Relaxed structures: AgGaO2

In AgGaO2, one Ga atom in 8 was replaced by Al or Pb. All runs used one cell of 32 atoms, in which the atoms and the lattice relaxed.

AgGaO2 (Pna21), relaxed in r2SCAN:
{"group": "Pna2_1", "cell": {"a": 5.518, "b": 7.161, "c": 5.518}, "sites": [["Ag", "4a", 0.0488, 0.8679, 0.9969], ["Ga", "4a", 0.0638, 0.3756, 0.9955], ["O", "4a", 0.0397, 0.4198, 0.6674], ["O", "4a", 0.1145, 0.8345, 0.5706]]}

AgGaO2 (Pna21), relaxed in r2SCAN+rVV10:
{"group": "Pna2_1", "cell": {"a": 5.454, "b": 7.152, "c": 5.508}, "sites": [["Ag", "4a", 0.0482, 0.864, 0.9953], ["Ga", "4a", 0.0665, 0.3756, 0.9962], ["O", "4a", 0.04, 0.4209, 0.6686], ["O", "4a", 0.1079, 0.8371, 0.5702]]}

Al substituting for Ga in AgGaO2 (Pna21), 1 in 8, relaxed in r2SCAN:
32
Lattice="-5.508 -0.03 -5.4853 5.5232 0.0422 -5.5002 -5.5606 -7.169 0.015" pbc="T T T"
O -4.893 -5.971 -8.661
O -2.141 -4.744 -8.593
Ga -3.127 -6.251 -8.2
Ga -5.883 -4.479 -8.223
Ag -3.089 -2.62 -8.219
Ag -0.221 -0.9 -8.188
O -8.515 -6.6 -6.369
O -3.044 -6.558 -6.383
O -5.729 -4.183 -6.411
O -0.165 -4.075 -6.405
O -3.404 -2.402 -5.869
O -0.634 -1.265 -5.857
O 2.043 -2.336 -5.826
Ag -5.335 -6.277 -5.489
Ag 0.196 -6.204 -5.519
Ag -8.003 -4.523 -5.459
Ag -2.438 -4.516 -5.468
Ga -5.177 -2.711 -5.463
Al 0.346 -2.68 -5.462
Ga -2.398 -0.914 -5.451
Ga 3.088 -0.863 -5.463
O -5.336 -3.014 -3.658
O 0.173 -3.019 -3.741
O -2.503 -0.599 -3.638
O 3.021 -0.549 -3.649
O -4.903 -5.976 -3.133
O -2.159 -4.745 -3.112
Ag -0.21 -0.945 -2.764
Ga -3.131 -6.255 -2.697
Ga -5.887 -4.478 -2.698
Ag -3.089 -2.629 -2.683
O -0.672 -1.2 -0.428

Al substituting for Ga in AgGaO2 (Pna21), 1 in 8, relaxed in PBEsol:
32
Lattice="-5.5085 -0.0823 -5.4545 5.541 0.1202 -5.4867 -5.6546 -7.1588 0.0403" pbc="T T T"
O -4.947 -5.939 -8.68
O -2.216 -4.656 -8.518
Ga -5.954 -4.473 -8.171
Ga -3.19 -6.19 -8.141
Ag -3.183 -2.545 -8.149
Ag -0.153 -0.807 -8.149
O -0.167 -4.057 -6.36
O -8.668 -6.602 -6.292
O -3.176 -6.485 -6.31
O -5.76 -4.228 -6.35
O -0.655 -1.26 -5.872
O -3.403 -2.454 -5.812
O 2.057 -2.312 -5.77
Ag -5.491 -6.323 -5.521
Ag 0.056 -6.178 -5.543
Ag -7.986 -4.613 -5.381
Ag -2.39 -4.535 -5.403
Ga -5.188 -2.747 -5.419
Al 0.348 -2.652 -5.424
Ga -2.419 -0.933 -5.417
Ga 3.092 -0.811 -5.439
O 0.123 -2.947 -3.694
O -5.4 -3.002 -3.608
O -2.45 -0.637 -3.589
O 3.097 -0.519 -3.611
O -4.964 -5.956 -3.187
O -2.245 -4.667 -3.061
Ag -0.15 -0.864 -2.783
Ga -3.203 -6.206 -2.666
Ga -5.962 -4.485 -2.675
Ag -3.207 -2.567 -2.625
O -0.692 -1.204 -0.478

Al substituting for Ga in AgGaO2 (Pna21), 1 in 8, relaxed in r2SCAN+rVV10:
32
Lattice="-5.4658 -0.0393 -5.457 5.4864 0.055 -5.4774 -5.5351 -7.1699 0.02" pbc="T T T"
O -4.874 -5.969 -8.635
O -2.146 -4.728 -8.545
Ga -3.115 -6.244 -8.159
Ga -5.85 -4.478 -8.181
Ag -3.06 -2.606 -8.173
Ag -0.196 -0.887 -8.151
O -5.686 -4.194 -6.373
O -0.163 -4.076 -6.368
O -8.476 -6.603 -6.327
O -3.046 -6.551 -6.345
O -3.369 -2.413 -5.834
O 2.041 -2.338 -5.795
O -0.622 -1.264 -5.84
Ag -5.333 -6.285 -5.469
Ag 0.158 -6.203 -5.503
Ag -7.949 -4.543 -5.423
Ag -2.432 -4.524 -5.439
Ga -5.139 -2.721 -5.432
Al 0.347 -2.679 -5.434
Ga -2.38 -0.916 -5.423
Ga 3.067 -0.855 -5.439
O 0.164 -3.007 -3.716
O -5.308 -3.013 -3.63
O -2.473 -0.603 -3.613
O 3.013 -0.541 -3.627
O -4.887 -5.976 -3.13
O -2.167 -4.73 -3.092
Ag -0.184 -0.937 -2.755
Ga -3.121 -6.249 -2.681
Ga -5.856 -4.479 -2.681
Ag -3.064 -2.616 -2.664
O -0.663 -1.201 -0.437

Pb substituting for Ga in AgGaO2 (Pna21), 1 in 8, relaxed in r2SCAN:
32
Lattice="-5.6567 0.1405 -5.6012 5.5832 -0.0934 -5.5292 -5.4714 -7.0755 -0.0067" pbc="T T T"
O -2.072 -4.766 -8.845
O -4.88 -5.873 -8.593
Ag -0.448 -0.954 -8.436
Ga -3.081 -6.214 -8.302
Ag -2.927 -2.651 -8.336
Ga -5.922 -4.396 -8.179
O -8.714 -6.365 -6.566
O -2.789 -6.506 -6.502
O -0.276 -4.37 -6.546
O -5.914 -4.072 -6.367
O 2.3 -2.387 -6.149
O -0.828 -0.863 -6.131
O -3.49 -2.285 -6
O -6.214 -1.028 -5.896
Ag -5.024 -6.074 -5.572
Ag -2.534 -4.364 -5.556
Ag -8.214 -4.281 -5.587
Ga -2.598 -0.709 -5.602
Ga -5.259 -2.573 -5.529
Pb 0.28 -2.606 -5.464
Ga 3.236 -0.907 -5.542
Ag 0.435 -6.17 -5.339
O -2.681 -0.5 -3.77
O -5.279 -2.911 -3.701
O 2.925 -0.659 -3.738
O -4.848 -5.919 -3.256
O 0.409 -2.984 -3.329
O -1.988 -4.814 -3.198
Ag -2.911 -2.678 -2.951
Ga -5.879 -4.438 -2.861
Ga -3.085 -6.251 -2.789
Ag -0.442 -0.89 -2.685

Pb substituting for Ga in AgGaO2 (Pna21), 1 in 8, relaxed in PBEsol:
32
Lattice="-5.6803 0.2228 -5.6002 5.5557 -0.1128 -5.4759 -5.4028 -6.9423 0.0083" pbc="T T T"
O -2.061 -4.662 -8.803
O -4.887 -5.781 -8.542
Ag -2.901 -2.587 -8.352
Ag -0.546 -0.961 -8.367
Ga -3.082 -6.094 -8.219
Ga -5.91 -4.276 -8.135
O -8.681 -6.12 -6.502
O -0.284 -4.298 -6.462
O -2.764 -6.336 -6.412
O -5.96 -3.966 -6.313
O 2.255 -2.341 -6.174
O -0.818 -0.72 -6.12
O -3.495 -2.183 -6.039
O -6.212 -0.899 -5.911
Ga -2.597 -0.614 -5.594
Ag -4.932 -5.844 -5.507
Ag -2.522 -4.186 -5.521
Ag -8.245 -4.022 -5.524
Ga -5.261 -2.453 -5.518
Ga 3.222 -0.896 -5.509
Pb 0.245 -2.501 -5.39
Ag 0.495 -6.014 -5.25
O -5.217 -2.798 -3.681
O 2.901 -0.693 -3.692
O -2.682 -0.491 -3.745
O 0.519 -2.963 -3.259
O -4.834 -5.846 -3.208
O -1.957 -4.72 -3.189
Ag -2.838 -2.638 -3.007
Ga -5.84 -4.327 -2.837
Ga -3.061 -6.147 -2.737
Ag -0.477 -0.946 -2.692

Pb substituting for Ga in AgGaO2 (Pna21), 1 in 8, relaxed in r2SCAN+rVV10:
32
Lattice="-5.6321 0.177 -5.5802 5.5176 -0.1213 -5.4668 -5.386 -7.0315 -0.0217" pbc="T T T"
O -2.045 -4.753 -8.805
O -4.838 -5.846 -8.519
Ag -0.452 -0.965 -8.394
Ag -2.861 -2.648 -8.306
Ga -3.043 -6.192 -8.236
Ga -5.866 -4.359 -8.127
O -8.643 -6.267 -6.521
O -0.251 -4.371 -6.482
O -2.724 -6.454 -6.441
O -5.903 -4.04 -6.318
O 2.206 -2.363 -6.113
O -0.836 -0.806 -6.119
O -3.469 -2.242 -6
O -6.189 -1 -5.884
Ag -8.208 -4.16 -5.568
Ga -2.598 -0.664 -5.575
Ag -4.957 -6.008 -5.544
Ag -2.523 -4.301 -5.53
Ga -5.228 -2.536 -5.513
Ga 3.176 -0.921 -5.485
Pb 0.2 -2.579 -5.397
Ag 0.413 -6.16 -5.269
O -5.199 -2.875 -3.688
O 2.884 -0.685 -3.68
O -2.673 -0.5 -3.741
O 0.48 -2.998 -3.278
O -4.79 -5.899 -3.242
O -1.942 -4.797 -3.203
Ga -5.798 -4.404 -2.855
Ag -2.851 -2.679 -2.947
Ga -3.034 -6.226 -2.765
Ag -0.438 -0.92 -2.683
